Relaxed structures: AuCu5Ga2

One point defect at a time was put into AuCu5Ga2: Au-on-Cu antisite (next to 2 Au, 6 Cu and 4 Ga); Au-on-Ga antisite. The perfect cell has 32 atoms. Its lattice was held, and the atoms relaxed.

AuCu5Ga2 (I4/mmm), relaxed in PBEsol:
{"group": "I4/mmm", "cell": {"a": 5.334, "c": 7.252}, "sites": [["Au", "2b", 0, 0, 0.5], ["Cu", "2a", 0, 0, 0], ["Cu", "8f", 0.25, 0.25, 0.25], ["Ga", "4c", 0, 0.5, 0]]}

A neutral Au-on-Cu antisite (next to 2 Au, 6 Cu and 4 Ga) in AuCu5Ga2 (I4/mmm), 32-atom cell, relaxed in r2SCAN:
{"group": "C2/m", "cell": {"a": 16.41, "b": 7.58, "c": 7.58, "beta": 117.51}, "sites": [["Au", "2a", 0, 0, 0], ["Au", "4i", 0.124, 0.5, 0.3735], ["Au", "4i", 0.1297, 0, 0.8686], ["Cu", "2b", 0, 0.5, 0], ["Cu", "2c", 0, 0, 0.5], ["Cu", "2d", 0, 0.5, 0.5], ["Cu", "4e", 0.25, 0.25, 0], ["Cu", "4f", 0.25, 0.25, 0.5], ["Cu", "4i", 0.1265, 0.5, 0.8756], ["Cu", "4i", 0.1272, 0, 0.3831], ["Cu", "4i", 0.2492, 0, 0.2508], ["Cu", "4i", 0.2495, 0.5, 0.2547], ["Cu", "8j", 0.0025, 0.2536, 0.7462], ["Ga", "8j", 0.1256, 0.2522, 0.6231], ["Ga", "8j", 0.1281, 0.2545, 0.1259]]}

A neutral Au-on-Cu antisite (next to 2 Au, 6 Cu and 4 Ga) in AuCu5Ga2 (I4/mmm), 32-atom cell, relaxed in PBEsol:
{"group": "C2/m", "cell": {"a": 16.348, "b": 7.543, "c": 7.543, "beta": 117.48}, "sites": [["Au", "2a", 0, 0, 0], ["Au", "4i", 0.1241, 0.5, 0.3738], ["Au", "4i", 0.1294, 0, 0.8687], ["Cu", "2b", 0, 0.5, 0], ["Cu", "2c", 0, 0, 0.5], ["Cu", "2d", 0, 0.5, 0.5], ["Cu", "4e", 0.25, 0.25, 0], ["Cu", "4f", 0.25, 0.25, 0.5], ["Cu", "4i", 0.1265, 0.5, 0.8754], ["Cu", "4i", 0.127, 0, 0.3828], ["Cu", "4i", 0.2491, 0, 0.2506], ["Cu", "4i", 0.2495, 0.5, 0.2544], ["Cu", "8j", 0.0023, 0.2535, 0.7464], ["Ga", "8j", 0.1255, 0.2522, 0.6232], ["Ga", "8j", 0.1281, 0.2546, 0.1259]]}

A neutral Au-on-Ga antisite in AuCu5Ga2 (I4/mmm), 32-atom cell, relaxed in r2SCAN:
{"group": "Fmmm", "cell": {"a": 10.719, "b": 10.719, "c": 14.554}, "sites": [["Au", "4a", 0, 0, 0], ["Au", "8d", 0.25, 0, 0.25], ["Au", "8h", 0, 0.2439, 0.5], ["Cu", "8c", 0, 0.25, 0.25], ["Cu", "8g", 0.2469, 0, 0.5], ["Cu", "32p", 0.1245, 0.1235, 0.3737], ["Cu", "32p", 0.1271, 0.1297, 0.1259], ["Ga", "4b", 0, 0, 0.5], ["Ga", "8e", 0.25, 0.25, 0], ["Ga", "8f", 0.25, 0.25, 0.25], ["Ga", "8i", 0, 0, 0.2469]]}

A neutral Au-on-Ga antisite in AuCu5Ga2 (I4/mmm), 32-atom cell, relaxed in PBEsol:
{"group": "Fmmm", "cell": {"a": 10.668, "b": 10.668, "c": 14.503}, "sites": [["Au", "4a", 0, 0, 0], ["Au", "8d", 0.25, 0, 0.25], ["Au", "8h", 0, 0.244, 0.5], ["Cu", "8c", 0, 0.25, 0.25], ["Cu", "8g", 0.2473, 0, 0.5], ["Cu", "32p", 0.1245, 0.1236, 0.3737], ["Cu", "32p", 0.1269, 0.1294, 0.1258], ["Ga", "4b", 0, 0, 0.5], ["Ga", "8e", 0.25, 0.25, 0], ["Ga", "8f", 0.25, 0.25, 0.25], ["Ga", "8i", 0, 0, 0.247]]}
